Relaxed structures: Sn5STe4

Hydrostatic pressure was applied to Sn5STe4. The atoms and the lattice relaxed at each pressure.

Sn5STe4 (R-3m), relaxed in N12 (VASP):
{"group": "R-3m", "cell": {"a": 4.392, "c": 53.485}, "sites": [["S", "3a", 0, 0, 0], ["Sn", "3b", 0, 0, 0.5], ["Sn", "6c", 0, 0, 0.0971], ["Sn", "6c", 0, 0, 0.3058], ["Te", "6c", 0, 0, 0.2014], ["Te", "6c", 0, 0, 0.3957]]}

Sn5STe4 (R-3m), at 2 GPa, relaxed in r2SCAN (VASP):
{"group": "R-3m", "cell": {"a": 4.375, "c": 53.217}, "sites": [["S", "3a", 0, 0, 0], ["Sn", "3b", 0, 0, 0.5], ["Sn", "6c", 0, 0, 0.0971], ["Sn", "6c", 0, 0, 0.3058], ["Te", "6c", 0, 0, 0.2014], ["Te", "6c", 0, 0, 0.3957]]}

Sn5STe4 (R-3m), at 2 GPa, relaxed in PBEsol (VASP):
{"group": "R-3m", "cell": {"a": 4.324, "c": 52.508}, "sites": [["S", "3a", 0, 0, 0], ["Sn", "3b", 0, 0, 0.5], ["Sn", "6c", 0, 0, 0.097], ["Sn", "6c", 0, 0, 0.3062], ["Te", "6c", 0, 0, 0.2015], ["Te", "6c", 0, 0, 0.3954]]}

Sn5STe4 (R-3m), at 2 GPa, relaxed in N12 (VASP):
{"group": "R-3m", "cell": {"a": 4.335, "c": 52.606}, "sites": [["S", "3a", 0, 0, 0], ["Sn", "3b", 0, 0, 0.5], ["Sn", "6c", 0, 0, 0.097], ["Sn", "6c", 0, 0, 0.3061], ["Te", "6c", 0, 0, 0.2015], ["Te", "6c", 0, 0, 0.3954]]}

Sn5STe4 (R-3m), at 4 GPa, relaxed in r2SCAN (VASP):
{"group": "R-3m", "cell": {"a": 4.328, "c": 52.551}, "sites": [["S", "3a", 0, 0, 0], ["Sn", "3b", 0, 0, 0.5], ["Sn", "6c", 0, 0, 0.0971], ["Sn", "6c", 0, 0, 0.3059], ["Te", "6c", 0, 0, 0.2014], ["Te", "6c", 0, 0, 0.3956]]}

Sn5STe4 (R-3m), at 4 GPa, relaxed in PBEsol (VASP):
{"group": "R-3m", "cell": {"a": 4.282, "c": 51.853}, "sites": [["S", "3a", 0, 0, 0], ["Sn", "3b", 0, 0, 0.5], ["Sn", "6c", 0, 0, 0.0969], ["Sn", "6c", 0, 0, 0.3063], ["Te", "6c", 0, 0, 0.2015], ["Te", "6c", 0, 0, 0.3953]]}

Sn5STe4 (R-3m), at 4 GPa, relaxed in N12 (VASP):
{"group": "R-3m", "cell": {"a": 4.289, "c": 51.83}, "sites": [["S", "3a", 0, 0, 0], ["Sn", "3b", 0, 0, 0.5], ["Sn", "6c", 0, 0, 0.0968], ["Sn", "6c", 0, 0, 0.3064], ["Te", "6c", 0, 0, 0.2015], ["Te", "6c", 0, 0, 0.3952]]}

Sn5STe4 (R-3m), at 6 GPa, relaxed in r2SCAN (VASP):
{"group": "R-3m", "cell": {"a": 4.288, "c": 51.963}, "sites": [["S", "3a", 0, 0, 0], ["Sn", "3b", 0, 0, 0.5], ["Sn", "6c", 0, 0, 0.097], ["Sn", "6c", 0, 0, 0.3061], ["Te", "6c", 0, 0, 0.2015], ["Te", "6c", 0, 0, 0.3954]]}

Sn5STe4 (R-3m), at 6 GPa, relaxed in PBEsol (VASP):
{"group": "R-3m", "cell": {"a": 4.245, "c": 51.249}, "sites": [["S", "3a", 0, 0, 0], ["Sn", "3b", 0, 0, 0.5], ["Sn", "6c", 0, 0, 0.0968], ["Sn", "6c", 0, 0, 0.3065], ["Te", "6c", 0, 0, 0.2016], ["Te", "6c", 0, 0, 0.3951]]}

Sn5STe4 (R-3m), at 6 GPa, relaxed in N12 (VASP):
{"group": "R-3m", "cell": {"a": 4.251, "c": 51.097}, "sites": [["S", "3a", 0, 0, 0], ["Sn", "3b", 0, 0, 0.5], ["Sn", "6c", 0, 0, 0.0967], ["Sn", "6c", 0, 0, 0.3067], ["Te", "6c", 0, 0, 0.2016], ["Te", "6c", 0, 0, 0.3949]]}

Sn5STe4 (R-3m), at 8 GPa, relaxed in r2SCAN (VASP):
{"group": "R-3m", "cell": {"a": 4.252, "c": 51.44}, "sites": [["S", "3a", 0, 0, 0], ["Sn", "3b", 0, 0, 0.5], ["Sn", "6c", 0, 0, 0.0969], ["Sn", "6c", 0, 0, 0.3062], ["Te", "6c", 0, 0, 0.2015], ["Te", "6c", 0, 0, 0.3953]]}

Sn5STe4 (R-3m), at 8 GPa, relaxed in PBEsol (VASP):
{"group": "R-3m", "cell": {"a": 4.214, "c": 50.696}, "sites": [["S", "3a", 0, 0, 0], ["Sn", "3b", 0, 0, 0.5], ["Sn", "6c", 0, 0, 0.0967], ["Sn", "6c", 0, 0, 0.3067], ["Te", "6c", 0, 0, 0.2016], ["Te", "6c", 0, 0, 0.395]]}

Sn5STe4 (R-3m), at 8 GPa, relaxed in N12 (VASP):
{"group": "R-3m", "cell": {"a": 4.219, "c": 50.415}, "sites": [["S", "3a", 0, 0, 0], ["Sn", "3b", 0, 0, 0.5], ["Sn", "6c", 0, 0, 0.0966], ["Sn", "6c", 0, 0, 0.307], ["Te", "6c", 0, 0, 0.2017], ["Te", "6c", 0, 0, 0.3947]]}
